Relaxed structures: AsS2

In AsS2, one As atom in 8 (site 3 of 4) was replaced by Zn or Ga. All runs used one cell of 24 atoms, in which the atoms and the lattice relaxed.

AsS2 (P21), relaxed in r2SCAN+D3(BJ) (our DFT code):
{"group": "P2_1", "cell": {"a": 7.161, "b": 10.015, "c": 7.921, "beta": 106.15}, "sites": [["As", "2a", 0.0343, 0.0041, 0.3758], ["As", "2a", 0.1123, 0.5134, 0.1566], ["As", "2a", 0.2686, 0.2888, 0.9376], ["As", "2a", 0.4076, 0.2955, 0.4689], ["S", "2a", 0.0527, 0.2895, 0.6601], ["S", "2a", 0.0552, 0.2924, 0.1118], ["S", "2a", 0.2348, 0.9778, 0.6586], ["S", "2a", 0.2675, 0.0053, 0.2198], ["S", "2a", 0.3194, 0.5099, 0.9787], ["S", "2a", 0.3204, 0.5107, 0.4358], ["S", "2a", 0.3602, 0.7929, 0.6849], ["S", "2a", 0.3946, 0.8208, 0.2457]]}

AsS2 (P21), relaxed in optPBE-vdW (VASP):
{"group": "P2_1", "cell": {"a": 7.29, "b": 10.263, "c": 8.019, "beta": 106.19}, "sites": [["As", "2a", 0.0279, 0.0011, 0.3744], ["As", "2a", 0.1087, 0.5119, 0.1584], ["As", "2a", 0.2785, 0.2922, 0.9414], ["As", "2a", 0.4062, 0.297, 0.4696], ["S", "2a", 0.0566, 0.2875, 0.6616], ["S", "2a", 0.0628, 0.2911, 0.1159], ["S", "2a", 0.2344, 0.9762, 0.66], ["S", "2a", 0.2642, 0.0039, 0.2176], ["S", "2a", 0.3159, 0.5129, 0.9776], ["S", "2a", 0.3227, 0.5117, 0.4384], ["S", "2a", 0.3594, 0.7939, 0.6864], ["S", "2a", 0.3899, 0.8216, 0.2424]]}

Zn substituting for As (site 3 of 4) in AsS2 (P21), 1 in 8, spin-polarized, relaxed in r2SCAN+D3(BJ) (our DFT code):
24
Lattice="-7.0961 0.0321 -0.0936 2.1251 0.0062 -7.5779 0.0446 -10.1638 0.0225" pbc="T T T"
S -0.175 -4.99 -7.361
As 0.058 -7.212 -7.075
S -4.275 -2.12 -6.726
As -4.331 -9.944 -6.572
S -3.541 -5.041 -5.952
S -2.657 -6.861 -5.687
S -1.056 -2.093 -5.309
S 1.034 -7.257 -4.966
S -0.385 -0.22 -4.977
As -5.574 -5.064 -4.774
As -3.303 -2.108 -4.611
S -3.637 -10.055 -4.363
As -1.899 -7.122 -3.51
S -1.327 -4.981 -3.261
As 0.475 -0.142 -2.839
S -4.731 -5.269 -2.626
S -6.041 -2.185 -2.628
S -3.916 -7.123 -2.378
S -1.684 -0.175 -1.645
S -2.366 -2.045 -1.539
As -0.409 -4.993 -1.146
Zn -4.625 -1.575 -0.895
S -0.168 -7.219 -0.845
S -4.609 -9.592 -0.119

Zn substituting for As (site 3 of 4) in AsS2 (P21), 1 in 8, spin-polarized, relaxed in rVV10 (our DFT code):
24
Lattice="-7.1462 0.0339 -0.0724 2.1632 0.0455 -7.5932 0.0463 -10.2346 0.0755" pbc="T T T"
S -0.194 -4.917 -7.338
As -0.072 -7.201 -7.129
S -4.291 -2.089 -6.673
As -4.342 -9.93 -6.461
S -3.645 -5.025 -5.976
S -2.764 -6.885 -5.743
S -0.974 -2.102 -5.34
S 0.959 -7.322 -4.962
S -0.289 -0.201 -5.017
As -5.736 -5.073 -4.735
As -3.252 -2.115 -4.534
S -3.564 -10.074 -4.213
As -1.917 -7.165 -3.52
S -1.388 -4.96 -3.278
As 0.654 -0.132 -2.846
S -5.97 -2.24 -2.616
S -4.795 -5.285 -2.544
S -3.989 -7.179 -2.324
S -2.273 -2.059 -1.47
S -1.575 -0.157 -1.547
As -0.399 -5.007 -1.126
S -0.25 -7.299 -0.874
Zn -4.571 -1.634 -0.798
S -4.634 -9.65 -0.063

Zn substituting for As (site 3 of 4) in AsS2 (P21), 1 in 8, spin-polarized, relaxed in optPBE-vdW (VASP):
24
Lattice="-7.2123 0.0469 -0.0923 2.1628 0.0391 -7.6858 0.0646 -10.4315 0.0722" pbc="T T T"
S -0.161 -5.048 -7.437
As -0.02 -7.321 -7.194
S -4.318 -2.124 -6.793
As -4.381 -10.175 -6.577
S -3.64 -5.136 -6.03
S -2.749 -6.981 -5.779
S -1.027 -2.126 -5.365
S 1.007 -7.438 -5.042
S -0.344 -0.237 -5.035
As -5.728 -5.19 -4.826
As -3.329 -2.128 -4.64
S -3.619 -10.295 -4.336
As -1.928 -7.265 -3.559
S -1.377 -5.075 -3.295
As 0.574 -0.164 -2.857
S -4.825 -5.41 -2.632
S -6.072 -2.24 -2.648
S -4.001 -7.286 -2.395
S -1.637 -0.18 -1.61
S -2.337 -2.071 -1.499
As -0.392 -5.137 -1.15
S -0.232 -7.416 -0.875
Zn -4.645 -1.593 -0.873
S -4.678 -9.83 -0.066

Ga substituting for As (site 3 of 4) in AsS2 (P21), 1 in 8, relaxed in r2SCAN+D3(BJ) (our DFT code):
24
Lattice="-7.1473 -0.0101 -0.2102 2.0156 0.014 -7.485 -0.0154 -10.1555 0.0154" pbc="T T T"
S -0.38 -5.022 -7.293
As -0.064 -7.227 -6.991
S -4.294 -2.174 -6.81
As -4.534 -10.039 -6.504
S -3.648 -5.115 -6.016
S -2.786 -6.936 -5.688
S -1.097 -2.091 -5.277
S 0.944 -7.246 -4.9
As -5.682 -5.095 -4.867
S -0.461 -0.203 -4.929
As -3.29 -2.16 -4.479
S -3.747 -10.12 -4.339
As -2.027 -7.138 -3.507
S -1.445 -4.99 -3.295
S -6.137 -2.159 -2.776
As 0.255 -0.063 -2.763
S -4.868 -5.259 -2.707
S -4.053 -7.106 -2.399
S -2.574 -2.045 -1.805
S -1.666 -0.203 -1.448
As -0.524 -4.967 -1.181
Ga -4.76 -1.551 -1.053
S -0.203 -7.182 -0.879
S -4.714 -9.618 -0.26

Ga substituting for As (site 3 of 4) in AsS2 (P21), 1 in 8, relaxed in rVV10 (our DFT code):
24
Lattice="-7.1631 -0.0293 -0.1697 2.0649 0.0566 -7.5691 -0.0442 -10.2084 0.0658" pbc="T T T"
S -0.402 -4.939 -7.331
As -0.192 -7.21 -7.094
S -4.27 -2.17 -6.821
As -4.556 -10.026 -6.475
S -3.74 -5.108 -6.059
S -2.875 -6.965 -5.751
S -0.987 -2.101 -5.351
S -0.356 -0.18 -5.002
S 0.866 -7.302 -4.945
As -5.827 -5.115 -4.845
As -3.229 -2.172 -4.499
S -3.703 -10.131 -4.272
As -2.039 -7.186 -3.519
S -1.505 -4.973 -3.313
S -6.04 -2.22 -2.752
As 0.424 -0.036 -2.795
S -4.924 -5.286 -2.641
S -4.115 -7.172 -2.353
S -2.426 -2.072 -1.699
S -1.548 -0.168 -1.401
As -0.533 -4.97 -1.155
Ga -4.663 -1.609 -0.962
S -0.297 -7.253 -0.892
S -4.744 -9.663 -0.19

Ga substituting for As (site 3 of 4) in AsS2 (P21), 1 in 8, relaxed in optPBE-vdW (VASP):
24
Lattice="-7.2534 -0.023 -0.2042 2.0555 0.0542 -7.6092 -0.0351 -10.4136 0.0647" pbc="T T T"
S -0.405 -5.075 -7.375
As -0.169 -7.334 -7.114
S -4.303 -2.201 -6.894
As -4.612 -10.282 -6.54
S -3.777 -5.229 -6.091
S -2.9 -7.071 -5.773
S -1.04 -2.119 -5.359
S 0.889 -7.421 -4.98
S -0.406 -0.211 -4.998
As -5.863 -5.241 -4.911
As -3.289 -2.185 -4.549
S -3.76 -10.359 -4.345
As -2.08 -7.289 -3.547
S -1.526 -5.091 -3.326
S -6.154 -2.224 -2.789
As 0.346 -0.069 -2.788
S -4.991 -5.418 -2.707
S -4.159 -7.283 -2.408
S -2.532 -2.084 -1.771
S -1.621 -0.21 -1.428
As -0.551 -5.101 -1.178
Ga -4.761 -1.588 -1.033
S -0.298 -7.37 -0.9
S -4.813 -9.865 -0.218

Ga substituting for As (site 3 of 4) in AsS2 (P21), 1 in 8, relaxed in HSE06+D3 (VASP):
24
Lattice="-7.2584 -0.0656 -0.2477 2.011 0.044 -7.5946 -0.0946 -10.396 0.0347" pbc="T T T"
S -0.5 -5.152 -7.41
As -0.146 -7.34 -7.096
S -4.2 -2.235 -6.919
As -4.658 -10.371 -6.604
S -3.824 -5.276 -6.062
S -2.904 -7.051 -5.738
S -1.069 -2.151 -5.275
S 0.854 -7.373 -5.025
As -5.849 -5.305 -4.965
S -0.464 -0.271 -4.916
As -3.292 -2.217 -4.642
S -3.748 -0.035 -4.507
As -2.197 -7.266 -3.569
S -1.618 -5.134 -3.304
S -5.102 -5.5 -2.815
S -6.208 -2.194 -2.777
As 0.201 -0.093 -2.758
S -4.225 -7.303 -2.518
S -2.626 -2.055 -1.861
S -1.692 -0.254 -1.467
As -0.688 -5.105 -1.215
Ga -4.774 -1.523 -1.142
S -0.332 -7.298 -0.897
S -4.893 -9.854 -0.266
